Tetragonal Pb2HgH6 from first principles

This crystal was modelled from Pb2HgF6 (I4/mmm; itself made from Ba2ZnF6 by substitution) by replacing F by H.

The DFT code relaxed the cell in PBEsol, with the DFT code's soft PAW datasets, plane waves to 420 eV, Gaussian smearing of 0.1 eV. A copy was also relaxed with r2SCAN.

Computing times, on virtual CPUs of a shared Intel Xeon (Granite Rapids) server
Method | k-points | One run
PBEsol | 9×9×9 | 46 s on 1 CPU
r2SCAN | 9×9×9 | 35 s on 1 CPU
HSE06 | 5×5×5 | 2.9 min on 1 CPU
One run is the wall time to compute the 9-atom cell from scratch, at fixed geometry with those k-points, plus any analysis of its bands, orbitals and charges, which differs between methods.

A machine-learned potential finds that this structure, once disturbed, distorts and gains at least 155 meV per atom. The density of states is a broadened average over interpolated bands, and can be 20% or more from the value at the Fermi level itself.

The crystal is tetragonal (I4/mmm). Its primitive cell in extended XYZ format, in Å:
9
Lattice="-2.1039 2.1039 6.1042 2.1039 -2.1039 6.1042 2.1039 2.1039 -6.1042" pbc="T T T"
H 0 0 7.892
H 0 0 4.317
H 0 2.104 0
H 2.104 0 3.052
H 0 2.104 3.052
H 2.104 0 0
Hg 0 0 6.104
Pb 0 0 10.191
Pb 0 0 2.017

Formation energy (eV/atom): PBEsol gives 0.426, r2SCAN gives 0.499
Volume per atom (Å³): PBEsol gives 12.01, r2SCAN gives 12.56
Density of states at E_F (states/eV per atom): PBEsol gives 0.21, r2SCAN gives 0.12

It has no band gap in PBEsol. The machine-learned potential SevenNet-0 has no result, as it relaxes the crystal to another structure.

At 0 K, PBEsol finds a vibration that is very soft or unstable. In PBEsol it is unstable against its elements.